RbI3 (I4/mmm)

This crystal was modelled from RbBr3 (I4/mmm) by replacing Br by I.

VASP relaxed the cell in PBEsol, with PBE PAW potentials (Rb_sv, I), a 450 eV cutoff, Gaussian smearing of 0.1 eV. A copy was also relaxed with the machine-learned potential PET-MAD-S 1.6.

Computing times, on virtual CPUs of a shared server
Method | k-points | One run
PBEsol (VASP) | 8×8×8 | 2.3 min on 1 CPU
r2SCAN (VASP) | 8×8×8 | 3.6 min on 2 CPUs
PET-MAD-S 1.6 | n/a | under 1 s on 1 CPU
One run is the wall time to compute the 4-atom cell from scratch, at fixed geometry with those k-points, plus any analysis of its bands, orbitals and charges, which differs between methods.

A machine-learned potential finds that this structure, once disturbed, distorts and gains at least 147 meV per atom. The density of states is a broadened average over interpolated bands, and can be 20% or more from the value at the Fermi level itself. The orbitals' densities at the program's own Fermi level add up to more than the PBEsol density of states. Two such values in three are over 10% too low, and some by half. The formation energy's elemental references include the I2 molecule. The Fermi velocity is from interpolated bands, which at times puts it 10 to 20% too low.

data_RbI3
_symmetry_space_group_name_H-M 'I4/mmm'
_symmetry_Int_Tables_number 139
_cell_length_a 4.737
_cell_length_b 4.737
_cell_length_c 14.56
_cell_angle_alpha 90
_cell_angle_beta 90
_cell_angle_gamma 90
loop_
_atom_site_label
_atom_site_fract_x
_atom_site_fract_y
_atom_site_fract_z
I1 0 0.5 0.25
I2 0 0 0.5
Rb1 0 0 0

At 0 K, PBEsol finds it unstable, with imaginary vibration at the zone centre (down to 41i cm⁻¹).

Property | Method and value
Formation energy (eV/atom) | PBEsol gives −0.821, PET-MAD-S 1.6 gives −0.880
Volume per atom (Å³) | PBEsol gives 40.84, PET-MAD-S 1.6 gives 43.32
Bulk modulus (GPa) | PET-MAD-S 1.6 gives 12
Density of states at E_F (states/eV per atom) | PBEsol gives 0.75
Highest phonon at Γ (cm⁻¹) | PBEsol gives 131, PET-MAD-S 1.6 gives 128
Mean Fermi velocity (10⁵ m/s) | PBEsol gives 4.8

It has no band gap in PBEsol, and the states at the Fermi level are mainly I p. Local-orbital PBE in the program CP2K disagrees on the volume per atom, giving 49.67 Å³.